Orthorhombic Ti5Pt5Ge2Si3 from first principles

The starting structure is that of TiPtSi (F-43m), with 2/5 of the Si replaced by Ge in one ordered arrangement.

How was it computed?
Our DFT code relaxed the cell in HSE06, with our DFT code's soft PAW datasets, plane waves to 420 eV, Gaussian smearing of 0.02 eV. A copy was also relaxed with the machine-learned potential SevenNet-l3i5 and PBEsol (our DFT code).

Computing times, on virtual CPUs of a shared AMD EPYC server
Method | k-points | One run
HSE06 (our DFT code) | 6×6×6 | 2.3 min on 12 CPUs
PBEsol (our DFT code) | 6×6×6 | 2.2 min on 1 CPU
r2SCAN (our DFT code) | 6×6×6 | 2 min on 2 CPUs
r2SCAN (our DFT code, second run) | 6×6×6 | 4.1 min on 4 CPUs
mTASK (VASP) | 6×6×6 | not given
DD-RSH-CAM+SOC (our DFT code) | 4×4×4 | 7.4 min on 16 CPUs
G0W0@PBEsol (VASP) | 3×3×3 | not given
SevenNet-l3i5 | n/a | under 1 s on 1 CPU
One run is the wall time to compute the 15-atom cell from scratch, at fixed geometry with those k-points, plus any analysis of its bands, orbitals and charges, which differs between methods. One run of DD-RSH-CAM+SOC (our DFT code) leaves out the run for its permittivity.

What does the calculation predict?
Property | HSE06 | SevenNet-l3i5 | PBEsol
Formation energy (eV/atom) | −1.093 | −0.932 | −0.952
Bulk modulus (GPa) | n/a | 153 | 174
Shear modulus (GPa) | n/a | 41 | 70

evGW0@r2SCAN in the program VASP has no result, as its cycles of GW didn't settle.

What is known of its stability?
At 0 K, PBEsol finds no imaginary vibration at the zone centre.

Where are the atoms?
The crystal is orthorhombic (Imm2). Its primitive cell in extended XYZ format, in Å:
15
Lattice="-4.1572 0 0 0 0 -5.8834 -2.0786 -10.3951 -2.9417" pbc="T T T"
Si 0 0 -5.879
Si -2.079 -6.233 -2.945
Si -4.157 -4.162 -5.887
Ti -2.079 -2.086 -5.875
Ti 0 0 -2.938
Ti -4.157 -8.309 -2.933
Ti -2.079 -6.238 -5.894
Ti -4.157 -4.157 -2.952
Ge -2.079 -2.087 -2.941
Ge -4.157 -8.309 -5.883
Pt -4.157 -2.077 -1.424
Pt -2.079 0 -4.449
Pt -2.079 -8.318 -4.366
Pt -4.157 -6.195 -7.381
Pt -2.079 -4.2 -4.439